Monoclinic Y2GaAlP4 from first principles

This crystal was modelled from In2GaAlN4 (Cm; itself made from GaN by substitution) by replacing In by Y, then replacing N by P.

The geometry is from PBEsol (VASP, 520 eV cutoff) under symmetry constraints. Single-point runs followed with the hybrid HSE06@PBE (GPAW). Values from the machine-learned potential PET-OMat-S follow a separate relaxation.

Computing times, on virtual CPUs of a shared server
Method | k-points | One run
PBEsol (VASP) | 6×4×6 | not given
HSE06@PBE (GPAW) | 4×2×4 | 5.8 min on 4 CPUs
PET-OMat-S | n/a | under 1 s on 1 CPU
One run is the wall time to compute the 8-atom cell from scratch, at fixed geometry with those k-points, plus any analysis of its bands, orbitals and charges, which differs between methods.

A machine-learned potential finds that this structure, once disturbed, distorts and gains at least 104 meV per atom. The HSE06@PBE k-mesh misses a band edge, which was reached by a step of 0.09 eV along the PBEsol bands. The formation energy's elemental references include orthorhombic P.

data_Y2GaAlP4
_symmetry_space_group_name_H-M 'Cm'
_symmetry_Int_Tables_number 8
_cell_length_a 15.56
_cell_length_b 4.089
_cell_length_c 7.074
_cell_angle_alpha 90
_cell_angle_beta 116.62
_cell_angle_gamma 90
loop_
_atom_site_label
_atom_site_fract_x
_atom_site_fract_y
_atom_site_fract_z
P1 0.0511 0 0.7146
P2 0.3295 0 0.6614
P3 0.5479 0 0.2137
P4 0.8284 0 0.1655
Al1 0.9975 0 0.3302
Ga1 0.4995 0 0.8306
Y1 0.2498 0 0.9178
Y2 0.7463 0 0.4163

Method | Band gap (eV) | Formation energy (eV/atom) | Volume per atom (Å³) | Bulk modulus (GPa)
PBEsol | 0.80 | −0.614 | 25.15 | n/a
HSE06@PBE | 1.58 | n/a | n/a | n/a
PET-OMat-S | n/a | −0.677 | 25.82 | 43

In PBEsol the gap is indirect; the conduction edge is mainly Ga s and P s.

At 0 K, PET-OMat-S finds no imaginary vibration in a supercell of 16 atoms.